Crystal record: Li2Ba2Cd3Sn3 (Cm)

The starting structure is that of BaNiSn3 (I4mm), with Ni replaced by Li and half of the Sn replaced by Cd in one ordered arrangement.

Method
We optimised the atoms and lattice with plane-wave PBEsol in VASP, keeping the symmetry. For comparison we relaxed it with the machine-learned potential PET-OMAD-S.

Computing times, on virtual CPUs of a shared server
Method | k-points | One run
PBEsol (VASP) | 7×7×3 | 3.4 min on 12 CPUs
PET-OMAD-S | n/a | under 1 s on 1 CPU
One run is the wall time to compute the 10-atom cell from scratch, at fixed geometry with those k-points, plus any analysis of its bands, orbitals and charges, which differs between methods.

The density of states is a broadened average over interpolated bands, and can be 20% or more from the value at the Fermi level itself. A review of the runs doubts the volume per atom from PBEsol (VASP), as the k-mesh, or the interpolation on it, may be too coarse.

Structure
{"space_group": "Cm (No. 8)", "abc_angstrom": [12.834, 4.762, 9.468], "angles": [90, 111.95, 90], "sites": [["Li", "2a", 0.3599, 0, 0.6832], ["Li", "2a", 0.3612, 0, 0.1809], ["Cd", "2a", 0.592, 0, 0.7961], ["Cd", "2a", 0.2394, 0, 0.3641], ["Cd", "2a", 0.7374, 0, 0.1225], ["Sn", "2a", 0.2376, 0, 0.8766], ["Sn", "2a", 0.7402, 0, 0.6121], ["Sn", "2a", 0.5871, 0, 0.2914], ["Ba", "2a", 0.9791, 0, 0.9849], ["Ba", "2a", 0.9895, 0, 0.4999]]}

Properties
Property | PBEsol | PET-OMAD-S
Formation energy (eV/atom) | −0.400 | −0.400
Volume per atom (Å³) | 26.84 | 26.46
Bulk modulus (GPa) | n/a | 34
Density of states at E_F (states/eV per atom) | 0.46 | n/a

It has no band gap in PBEsol.

Stability
At 0 K, PET-OMAD-S finds no imaginary vibration in a supercell of 40 atoms.